Relaxed structures: Au2Cu3

In Au2Cu3 at 3 GPa, every Cu atom was replaced by Ni, Nb or Ag. Each began in the structure of Au2Cu3, and the atoms and the lattice relaxed at 3 GPa within its symmetry.

Au2Cu3 (I4/mmm), at 3 GPa, relaxed in r2SCAN-L (VASP):
{"group": "I4/mmm", "cell": {"a": 3.085, "c": 14.76}, "sites": [["Au", "4e", 0, 0, 0.396], ["Cu", "2a", 0, 0, 0], ["Cu", "4e", 0, 0, 0.2084]]}

Au2Cu3 (I4/mmm), at 3 GPa, relaxed in HSEsol (our DFT code):
{"group": "I4/mmm", "cell": {"a": 3.029, "c": 14.651}, "sites": [["Au", "4e", 0, 0, 0.3963], ["Cu", "2a", 0, 0, 0], ["Cu", "4e", 0, 0, 0.2077]]}

Au2Cu3 (I4/mmm), at 3 GPa, relaxed in LDA (SIESTA):
{"group": "I4/mmm", "cell": {"a": 2.987, "c": 14.606}, "sites": [["Au", "4e", 0, 0, 0.3963], ["Cu", "2a", 0, 0, 0], ["Cu", "4e", 0, 0, 0.2083]]}

Au2Ni3 (I4/mmm), at 3 GPa, spin-polarized, relaxed in r2SCAN (our DFT code):
{"group": "I4/mmm", "cell": {"a": 3.026, "c": 14.298}, "sites": [["Au", "4e", 0, 0, 0.3958], ["Ni", "2a", 0, 0, 0], ["Ni", "4e", 0, 0, 0.21]]}

Au2Ni3 (I4/mmm), at 3 GPa, spin-polarized, relaxed in PBEsol (our DFT code):
{"group": "I4/mmm", "cell": {"a": 3.014, "c": 14.142}, "sites": [["Au", "4e", 0, 0, 0.396], ["Ni", "2a", 0, 0, 0], ["Ni", "4e", 0, 0, 0.2094]]}

Au2Nb3 (I4/mmm), at 3 GPa, relaxed in r2SCAN (our DFT code):
{"group": "I4/mmm", "cell": {"a": 3.54, "c": 14.049}, "sites": [["Au", "4e", 0, 0, 0.4011], ["Nb", "2a", 0, 0, 0], ["Nb", "4e", 0, 0, 0.1954]]}

Au2Nb3 (I4/mmm), at 3 GPa, relaxed in PBEsol (our DFT code):
{"group": "I4/mmm", "cell": {"a": 3.509, "c": 13.985}, "sites": [["Au", "4e", 0, 0, 0.4009], ["Nb", "2a", 0, 0, 0], ["Nb", "4e", 0, 0, 0.1958]]}

Au2Nb3 (I4/mmm), at 3 GPa, relaxed in HSEsol (our DFT code):
{"group": "I4/mmm", "cell": {"a": 3.508, "c": 13.884}, "sites": [["Au", "4e", 0, 0, 0.4012], ["Nb", "2a", 0, 0, 0], ["Nb", "4e", 0, 0, 0.1953]]}

Au2Ag3 (I4/mmm), at 3 GPa, relaxed in r2SCAN (our DFT code):
{"group": "I4/mmm", "cell": {"a": 3.392, "c": 14.882}, "sites": [["Ag", "2a", 0, 0, 0], ["Ag", "4e", 0, 0, 0.2002], ["Au", "4e", 0, 0, 0.3996]]}

Au2Ag3 (I4/mmm), at 3 GPa, relaxed in PBEsol (our DFT code):
{"group": "I4/mmm", "cell": {"a": 3.348, "c": 14.763}, "sites": [["Ag", "2a", 0, 0, 0], ["Ag", "4e", 0, 0, 0.2002], ["Au", "4e", 0, 0, 0.3997]]}

Au2Ag3 (I4/mmm), at 3 GPa, relaxed in r2SCAN-L (VASP):
{"group": "I4/mmm", "cell": {"a": 3.418, "c": 15.018}, "sites": [["Ag", "2a", 0, 0, 0], ["Ag", "4e", 0, 0, 0.2003], ["Au", "4e", 0, 0, 0.3995]]}

Au2Ag3 (I4/mmm), at 3 GPa, relaxed in HSEsol (our DFT code):
{"group": "I4/mmm", "cell": {"a": 3.354, "c": 14.792}, "sites": [["Ag", "2a", 0, 0, 0], ["Ag", "4e", 0, 0, 0.2001], ["Au", "4e", 0, 0, 0.3999]]}

Au2Ag3 (I4/mmm), at 3 GPa, relaxed in HSE06 (our DFT code):
{"group": "I4/mmm", "cell": {"a": 3.402, "c": 14.958}, "sites": [["Ag", "2a", 0, 0, 0], ["Ag", "4e", 0, 0, 0.1998], ["Au", "4e", 0, 0, 0.4]]}

Au2Ag3 (I4/mmm), at 3 GPa, relaxed in LDA (SIESTA):
{"group": "I4/mmm", "cell": {"a": 3.286, "c": 14.858}, "sites": [["Ag", "2a", 0, 0, 0], ["Ag", "4e", 0, 0, 0.2007], ["Au", "4e", 0, 0, 0.3996]]}
